Relaxed structures: Ca3YTe4

In Ca3YTe4, every Ca atom was replaced by Mg or Pb. Each began in the structure of Ca3YTe4, and the atoms and the lattice relaxed within its symmetry.

Ca3YTe4 (Cmmm), relaxed in r2SCAN (VASP):
{"group": "Cmmm", "cell": {"a": 8.953, "b": 12.634, "c": 4.446}, "sites": [["Ca", "2a", 0, 0, 0], ["Ca", "4f", 0.25, 0.25, 0.5], ["Te", "4h", 0.2456, 0.5, 0.5], ["Te", "4i", 0, 0.2528, 0], ["Y", "2b", 0, 0.5, 0]]}

Ca3YTe4 (Cmmm), relaxed in rMS-RPBEl (VASP):
{"group": "Cmmm", "cell": {"a": 9.043, "b": 12.762, "c": 4.492}, "sites": [["Ca", "2a", 0, 0, 0], ["Ca", "4f", 0.25, 0.25, 0.5], ["Te", "4h", 0.2438, 0.5, 0.5], ["Te", "4i", 0, 0.2538, 0], ["Y", "2b", 0, 0.5, 0]]}

Ca3YTe4 (Cmmm), relaxed in HSE06 (VASP):
{"group": "Cmmm", "cell": {"a": 8.927, "b": 12.596, "c": 4.435}, "sites": [["Ca", "2a", 0, 0, 0], ["Ca", "4f", 0.25, 0.25, 0.5], ["Te", "4h", 0.2449, 0.5, 0.5], ["Te", "4i", 0, 0.253, 0], ["Y", "2b", 0, 0.5, 0]]}

Mg3YTe4 (Cmmm), relaxed in rMS-RPBEl (VASP):
{"group": "Cmmm", "cell": {"a": 8.72, "b": 12.186, "c": 4.221}, "sites": [["Mg", "2a", 0, 0, 0], ["Mg", "4f", 0.25, 0.25, 0.5], ["Te", "4h", 0.2403, 0, 0.5], ["Te", "4i", 0, 0.2453, 0], ["Y", "2b", 0, 0.5, 0]]}

Mg3YTe4 (Cmmm), relaxed in HSE06 (VASP):
{"group": "Cmmm", "cell": {"a": 8.605, "b": 12.09, "c": 4.208}, "sites": [["Mg", "2a", 0, 0, 0], ["Mg", "4f", 0.25, 0.25, 0.5], ["Te", "4h", 0.2401, 0, 0.5], ["Te", "4i", 0, 0.2453, 0], ["Y", "2b", 0, 0.5, 0]]}

Pb3YTe4 (Cmmm), unstable to distortion according to a learned potential, relaxed in r2SCAN (VASP):
{"group": "Cmmm", "cell": {"a": 9.967, "b": 12.816, "c": 4.302}, "sites": [["Pb", "2a", 0, 0, 0], ["Pb", "4f", 0.25, 0.25, 0.5], ["Te", "4h", 0.2233, 0.5, 0.5], ["Te", "4i", 0, 0.2545, 0], ["Y", "2b", 0, 0.5, 0]]}

Pb3YTe4 (Cmmm), unstable to distortion according to a learned potential, relaxed in rMS-RPBEl (VASP):
{"group": "Cmmm", "cell": {"a": 9.912, "b": 12.823, "c": 4.307}, "sites": [["Pb", "2a", 0, 0, 0], ["Pb", "4f", 0.25, 0.25, 0.5], ["Te", "4h", 0.2264, 0.5, 0.5], ["Te", "4i", 0, 0.2542, 0], ["Y", "2b", 0, 0.5, 0]]}

Pb3YTe4 (Cmmm), unstable to distortion according to a learned potential, relaxed in HSE06 (VASP):
{"group": "Cmmm", "cell": {"a": 9.943, "b": 12.785, "c": 4.277}, "sites": [["Pb", "2a", 0, 0, 0], ["Pb", "4f", 0.25, 0.25, 0.5], ["Te", "4h", 0.2236, 0.5, 0.5], ["Te", "4i", 0, 0.2547, 0], ["Y", "2b", 0, 0.5, 0]]}
